Hexagonal Nb2PdAl3 from first principles

The starting structure is a calculated one from the Open Quantum Materials Database.

The geometry is from r2SCAN (VASP, 450 eV cutoff) under symmetry constraints. Values from PBEsol (GPAW) and the machine-learned potential MACE-MPA-0 follow a separate relaxation.

Computing times, on virtual CPUs of a shared Intel Xeon server
Method | k-points | One run
r2SCAN (VASP) | 7×7×4 | not given
r2SCAN (GPAW) | 7×7×4 | 2.3 min on 8 CPUs
PBEsol (GPAW) | 7×7×4 | 2.3 min on 2 CPUs
mTASK (VASP) | 7×7×4 | not given
MACE-MPA-0 | n/a | under 1 s on 1 CPU
One run is the wall time to compute the 12-atom cell from scratch, at fixed geometry with those k-points, plus any analysis of its bands, orbitals and charges, which differs between methods.

The density of states is a broadened average over interpolated bands, and can be 20% or more from the value at the Fermi level itself.

The crystal is hexagonal (P63/mmc). Its primitive cell in POSCAR format:
Nb2PdAl3
1.0
5.2083 0 0
-2.6042 4.5106 0
0 0 7.9527
Al Nb Pd
6 4 2
Direct
0.829 0.6581 0.25
0.171 0.3419 0.75
0.171 0.829 0.75
0.829 0.171 0.25
0.3419 0.171 0.25
0.6581 0.829 0.75
0.3333 0.6667 0.0724
0.6667 0.3333 0.9276
0.6667 0.3333 0.5724
0.3333 0.6667 0.4276
0 0 0
0 0 0.5

At 0 K, PBEsol finds no imaginary vibration at the zone centre.

Property | r2SCAN | PBEsol | MACE-MPA-0
Formation energy (eV/atom) | −0.649 | −0.579 | −0.583
Volume per atom (Å³) | 15.57 | 15.40 | 15.92
Bulk modulus (GPa) | n/a | 168 | 160
Density of states within 0.4 eV of E_F (states/eV per atom) | 0.41 | 0.44 | n/a
Shear modulus (GPa) | n/a | 103 | 83

It has no band gap in r2SCAN, and the states at the Fermi level are mainly Nb d.

The measured lattice constant a is 5.099 Å (Cerba et al., 1993), while r2SCAN gives 5.208 Å. The measured lattice constant c is 8.339 Å (Cerba et al., 1993), while r2SCAN gives 7.953 Å. The measured volume per atom is 15.65 Å³ (Cerba et al., 1993), while r2SCAN gives 15.57 Å³.